Relaxed structures: Sr2CrTaO6

In Sr2CrTaO6, the spins of the Cr atoms were started parallel, alternating in sign from one plane of Cr to the next, or absent. Indices refer to the conventional cell of the ordered crystal (P4/mbm). The atoms, the lattice and the sizes of the moments relaxed in each state.

Sr2CrTaO6 (P4/mbm), spins ferromagnetic, relaxed in r2SCAN (VASP):
{"group": "P4/mbm", "cell": {"a": 5.574, "c": 7.948}, "sites": [["Cr", "2a", 0, 0, 0], ["O", "4e", 0, 0, 0.2546], ["O", "4g", 0.246, 0.746, 0], ["O", "4h", 0.2009, 0.2991, 0.5], ["Sr", "4f", 0, 0.5, 0.2159], ["Ta", "2b", 0, 0, 0.5]]}

Sr2CrTaO6 (P4/mbm), spins ferromagnetic, relaxed in PBEsol (VASP):
{"group": "P4/mbm", "cell": {"a": 5.541, "c": 7.882}, "sites": [["Cr", "2a", 0, 0, 0], ["O", "4e", 0, 0, 0.2518], ["O", "4g", 0.2448, 0.7448, 0], ["O", "4h", 0.1983, 0.3017, 0.5], ["Sr", "4f", 0, 0.5, 0.2174], ["Ta", "2b", 0, 0, 0.5]]}

Sr2CrTaO6 (P4/mbm), spins alternating (100) planes, relaxed in r2SCAN (VASP):
{"group": "P4/mbm", "cell": {"a": 5.558, "c": 7.96}, "sites": [["Cr", "2a", 0, 0, 0], ["O", "4e", 0, 0, 0.2547], ["O", "4g", 0.2471, 0.7471, 0], ["O", "4h", 0.1993, 0.3007, 0.5], ["Sr", "4f", 0, 0.5, 0.216], ["Ta", "2b", 0, 0, 0.5]]}

Sr2CrTaO6 (P4/mbm), spins alternating (100) planes, relaxed in PBEsol (VASP):
{"group": "P4/mbm", "cell": {"a": 5.513, "c": 7.903}, "sites": [["Cr", "2a", 0, 0, 0], ["O", "4e", 0, 0, 0.2521], ["O", "4g", 0.2476, 0.7476, 0], ["O", "4h", 0.1951, 0.3049, 0.5], ["Sr", "4f", 0, 0.5, 0.2174], ["Ta", "2b", 0, 0, 0.5]]}

Sr2CrTaO6 (P4/mbm), no spin, relaxed in r2SCAN (VASP):
{"group": "P4/mbm", "cell": {"a": 5.473, "c": 8.056}, "sites": [["Cr", "2a", 0, 0, 0], ["O", "4e", 0, 0, 0.2559], ["O", "4g", 0.2489, 0.7489, 0], ["O", "4h", 0.1895, 0.3105, 0.5], ["Sr", "4f", 0, 0.5, 0.2194], ["Ta", "2b", 0, 0, 0.5]]}

Sr2CrTaO6 (P4/mbm), no spin, relaxed in PBEsol (VASP):
{"group": "P4/mbm", "cell": {"a": 5.452, "c": 7.951}, "sites": [["Cr", "2a", 0, 0, 0], ["O", "4e", 0, 0, 0.2519], ["O", "4g", 0.2488, 0.7488, 0], ["O", "4h", 0.1887, 0.3113, 0.5], ["Sr", "4f", 0, 0.5, 0.2204], ["Ta", "2b", 0, 0, 0.5]]}
